Relaxed structures: BaSrTi2O6

The amount of F in BaSrTi2O6 was varied, by putting it in place of one O atom (site 2 of 4) in cells of 20 and 10 atoms. In each cell the atoms and the lattice relaxed.

F substituting for O (site 2 of 4) in BaSrTi2O6 (Pmm2), 16.7% F, spin-polarized, relaxed in PBEsol:
10
Lattice="-4.0072 0 0 0 0 -3.9377 0 -7.8791 0" pbc="T T T"
Ti 0 -5.87 -3.654
O -2.004 -5.844 -3.654
O 0 -3.91 -3.654
F -2.004 -2.028 -3.654
Ti 0 -1.992 -3.654
O 0 -0.019 -3.654
Ba -2.004 -7.799 -1.685
O 0 -5.847 -1.685
Sr -2.004 -4.077 -1.685
O 0 -2.009 -1.685
